Relaxed structures: InGaZnO4

In InGaZnO4, every Zn atom was replaced by Mg or Cd. Each began in the structure of InGaZnO4, and the atoms and the lattice relaxed within its symmetry.

InGaCdO4 (R3m), relaxed in r2SCAN (VASP):
{"group": "R3m", "cell": {"a": 3.385, "c": 27.173}, "sites": [["Cd", "3a", 0, 0, 0.9959], ["Ga", "3a", 0, 0, 0.4342], ["In", "3a", 0, 0, 0.2096], ["O", "3a", 0, 0, 0.103], ["O", "3a", 0, 0, 0.3634], ["O", "3a", 0, 0, 0.5066], ["O", "3a", 0, 0, 0.916]]}

InGaCdO4 (R3m), held on the lattice of InGaZnO4, relaxed in r2SCAN (VASP):
{"group": "R3m", "cell": {"a": 3.319, "c": 25.808}, "sites": [["Cd", "3a", 0, 0, 0.9959], ["Ga", "3a", 0, 0, 0.4343], ["In", "3a", 0, 0, 0.2097], ["O", "3a", 0, 0, 0.1032], ["O", "3a", 0, 0, 0.3625], ["O", "3a", 0, 0, 0.5073], ["O", "3a", 0, 0, 0.9156]]}
